Relaxed structures: BTe

Shear strain was applied to BTe between [010] and [100]. The strain is the decrease of the right angle between them, in hundredths of a radian. Only the atoms relaxed in the strained cells.

BTe (Fmm2), relaxed in LDA (SIESTA):
{"group": "Fmm2", "cell": {"a": 3.538, "b": 15.096, "c": 6.108}, "sites": [["B", "8c", 0, 0.0568, 0.0001], ["Te", "8c", 0, 0.1263, 0.6665]]}

BTe (Fmm2), +1.12% shear strain between [010] and [100], relaxed in r2SCAN+rVV10 (VASP):
{"group": "C2", "cell": {"a": 3.553, "b": 6.139, "c": 7.956, "beta": 102.26}, "sites": [["B", "4c", 0.0527, 0.9999, 0.11], ["Te", "4c", 0.1173, 0.3335, 0.2451]]}

BTe (Fmm2), +1.12% shear strain between [010] and [100], relaxed in rev-vdW-DF2 (VASP):
{"group": "C2", "cell": {"a": 3.564, "b": 6.155, "c": 7.888, "beta": 102.41}, "sites": [["B", "4c", 0.0531, 0.9999, 0.1106], ["Te", "4c", 0.1192, 0.3335, 0.2486]]}

BTe (Fmm2), +1.12% shear strain between [010] and [100], relaxed in LDA (SIESTA):
{"group": "C2", "cell": {"a": 3.538, "b": 6.108, "c": 7.734, "beta": 102.58}, "sites": [["B", "4c", 0.0547, 0.9999, 0.1136], ["Te", "4c", 0.1213, 0.3335, 0.2525]]}

BTe (Fmm2), +2.25% shear strain between [010] and [100], relaxed in r2SCAN+rVV10 (VASP):
{"group": "C2", "cell": {"a": 3.553, "b": 6.139, "c": 7.937, "beta": 101.64}, "sites": [["B", "4c", 0.0506, 0.9999, 0.11], ["Te", "4c", 0.112, 0.3335, 0.2451]]}

BTe (Fmm2), +2.25% shear strain between [010] and [100], relaxed in rev-vdW-DF2 (VASP):
{"group": "C2", "cell": {"a": 3.564, "b": 6.155, "c": 7.868, "beta": 101.8}, "sites": [["B", "4c", 0.0509, 0.9999, 0.1106], ["Te", "4c", 0.114, 0.3335, 0.2486]]}

BTe (Fmm2), +2.25% shear strain between [010] and [100], relaxed in LDA (SIESTA):
{"group": "C2", "cell": {"a": 3.538, "b": 6.108, "c": 7.715, "beta": 101.96}, "sites": [["B", "4c", 0.0526, 0.9999, 0.1136], ["Te", "4c", 0.1162, 0.3335, 0.2525]]}

BTe (Fmm2), +3.38% shear strain between [010] and [100], relaxed in r2SCAN+rVV10 (VASP):
{"group": "C2", "cell": {"a": 3.553, "b": 6.139, "c": 7.918, "beta": 101.02}, "sites": [["B", "4c", 0.0482, 0.9999, 0.11], ["Te", "4c", 0.1067, 0.3335, 0.2451]]}

BTe (Fmm2), +3.38% shear strain between [010] and [100], relaxed in rev-vdW-DF2 (VASP):
{"group": "C2", "cell": {"a": 3.565, "b": 6.155, "c": 7.849, "beta": 101.18}, "sites": [["B", "4c", 0.0488, 0.9999, 0.1106], ["Te", "4c", 0.1088, 0.3335, 0.2486]]}

BTe (Fmm2), +3.38% shear strain between [010] and [100], relaxed in LDA (SIESTA):
{"group": "C2", "cell": {"a": 3.538, "b": 6.108, "c": 7.696, "beta": 101.35}, "sites": [["B", "4c", 0.0505, 0.9999, 0.1136], ["Te", "4c", 0.1111, 0.3335, 0.2525]]}
